Relaxed structures: BaZnO2

Films of BaZnO2 with (10-10) faces were cut to different thicknesses. Each has the bulk's composition, and bare surfaces. The in-plane lattice was held at the bulk's, and all atoms relaxed.

BaZnO2 (P3121), relaxed in PBEsol (VASP):
{"group": "P3_121", "cell": {"a": 5.879, "c": 6.717}, "sites": [["Ba", "3b", 0, 0.6533, "1/6"], ["O", "6c", 0.1251, 0.4219, 0.8748], ["Zn", "3a", 0, 0.584, "2/3"]]}

The (10-10) surface of BaZnO2 (P3121), 6.8 Å film, relaxed in PBEsol (VASP):
16
Lattice="5.8792 0 0 0 6.7167 0 0 0 19.3652" pbc="T T F"
O 0.789 3.704 6.666
Ba 4.871 5.326 6.962
Zn 5.842 2.219 7.344
O 0.407 0.49 7.853
O 4.617 3.078 8.719
Ba 1.983 3.516 9.061
O 3.418 5.827 9.084
Zn 1.719 6.704 9.224
Zn 4.658 4.49 10.142
Ba 4.922 0.961 10.304
O 0.478 5.367 10.281
O 1.678 1.4 10.647
O 3.347 3.988 11.512
Zn 2.902 2.259 12.021
Ba 1.931 5.868 12.403
O 3.729 0.773 12.699

The (10-10) surface of BaZnO2 (P3121), 11.9 Å film, relaxed in PBEsol (VASP):
28
Lattice="5.8792 0 0 0 6.7167 0 0 0 24.4568" pbc="T T F"
O 0.809 3.77 6.682
Ba 4.893 5.396 7.047
Zn 5.808 2.286 7.318
O 0.415 0.582 7.88
O 4.561 3.093 8.639
Ba 2.021 3.47 8.998
O 3.402 5.841 9.231
Zn 1.677 6.714 9.235
Zn 4.697 4.467 10.124
O 0.501 5.336 10.166
Ba 4.844 1.086 10.409
O 1.639 1.411 10.677
O 3.756 3.645 11.585
Zn 2.458 2.239 12.228
Ba 2.06 5.597 12.228
O 3.756 0.832 12.872
O 1.639 3.067 13.779
Ba 4.844 3.392 14.048
Zn 4.697 0.011 14.332
O 0.501 5.858 14.291
Zn 1.677 4.48 15.221
O 3.402 5.354 15.226
Ba 2.021 1.008 15.459
O 4.561 1.385 15.818
O 0.415 3.895 16.577
Zn 5.808 2.192 17.138
Ba 4.893 5.799 17.409
O 0.809 0.707 17.774

The (10-10) surface of BaZnO2 (P3121), 17.0 Å film, relaxed in PBEsol (VASP):
40
Lattice="5.8792 0 0 0 6.7167 0 0 0 29.5484" pbc="T T F"
O 0.818 3.757 6.684
Ba 4.887 5.375 7.021
Zn 5.826 2.27 7.325
O 0.4 0.558 7.886
O 4.572 3.102 8.636
Ba 2.021 3.483 9.017
O 3.406 5.843 9.199
Zn 1.673 6.701 9.246
Zn 4.697 4.481 10.116
O 0.507 5.338 10.213
Ba 4.835 1.08 10.378
O 1.64 1.405 10.669
O 3.719 3.685 11.57
Zn 2.448 2.249 12.209
Ba 2.047 5.644 12.297
O 3.801 0.879 12.848
O 1.606 3.061 13.738
Ba 4.863 3.35 13.953
Zn 4.66 0.023 14.336
O 0.493 5.87 14.434
O 3.433 5.325 15.115
Zn 1.72 4.455 15.213
Ba 1.924 1.128 15.595
O 4.546 1.417 15.81
O 0.862 3.599 16.701
Zn 5.388 2.229 17.34
Ba 4.986 5.551 17.251
O 0.779 0.793 17.979
O 4.58 3.073 18.88
Ba 1.896 3.398 19.171
O 3.447 5.856 19.335
Zn 1.757 6.713 19.432
Zn 4.613 4.493 20.303
O 0.467 5.351 20.35
Ba 4.961 0.995 20.531
O 1.633 1.376 20.912
O 3.34 3.919 21.663
Zn 2.886 2.208 22.223
Ba 1.948 5.819 22.527
O 3.758 0.721 22.864
